Relaxed structures: SrPd2

The amount of Ba in SrPd2 was varied, by putting it in place of one Sr atom in cells of 24 and 12 atoms. In each cell the atoms and the lattice relaxed.

SrPd2 (Fd-3m), relaxed in LAK (VASP):
{"group": "Fd-3m", "origin": 2, "cell": {"a": 8.075}, "sites": [["Pd", "16d", 0, 0, 0.5], ["Sr", "8a", 0.125, 0.125, 0.125]]}

Ba substituting for Sr in SrPd2 (Fd-3m), 12.5% Ba, relaxed in PBEsol (VASP):
{"group": "P-43m", "cell": {"a": 7.799}, "sites": [["Ba", "1a", 0, 0, 0], ["Pd", "4e", 0.3754, 0.3754, 0.6246], ["Pd", "12i", 0.1262, 0.1262, 0.6227], ["Sr", "3c", 0, 0.5, 0.5], ["Sr", "4e", 0.2507, 0.2507, 0.2507]]}

Ba substituting for Sr in SrPd2 (Fd-3m), 12.5% Ba, relaxed in PBE (SIESTA):
{"group": "P-43m", "cell": {"a": 7.933}, "sites": [["Ba", "1a", 0, 0, 0], ["Pd", "4e", 0.3754, 0.3754, 0.6246], ["Pd", "12i", 0.1266, 0.1266, 0.6221], ["Sr", "3c", 0, 0.5, 0.5], ["Sr", "4e", 0.2513, 0.2513, 0.2513]]}

Ba substituting for Sr in SrPd2 (Fd-3m), 25% Ba, relaxed in PBEsol (VASP):
{"group": "P-4m2", "cell": {"a": 5.526, "c": 7.813}, "sites": [["Ba", "1b", 0.5, 0.5, 0], ["Pd", "4j", 0, 0.2478, 0.1274], ["Pd", "4k", 0.2482, 0.5, 0.3776], ["Sr", "1d", 0, 0, 0.5], ["Sr", "2g", 0, 0.5, 0.7485]]}

Ba substituting for Sr in SrPd2 (Fd-3m), 25% Ba, relaxed in LAK (VASP):
{"group": "P-4m2", "cell": {"a": 5.746, "c": 8.135}, "sites": [["Ba", "1b", 0.5, 0.5, 0], ["Pd", "4j", 0, 0.2467, 0.1288], ["Pd", "4k", 0.2474, 0.5, 0.3789], ["Sr", "1d", 0, 0, 0.5], ["Sr", "2g", 0, 0.5, 0.7465]]}

Ba substituting for Sr in SrPd2 (Fd-3m), 25% Ba, relaxed in PBE (SIESTA):
{"group": "P-4m2", "cell": {"a": 5.626, "c": 7.959}, "sites": [["Ba", "1b", 0.5, 0.5, 0], ["Pd", "4j", 0, 0.247, 0.1282], ["Pd", "4k", 0.2477, 0.5, 0.3783], ["Sr", "1d", 0, 0, 0.5], ["Sr", "2g", 0, 0.5, 0.7473]]}
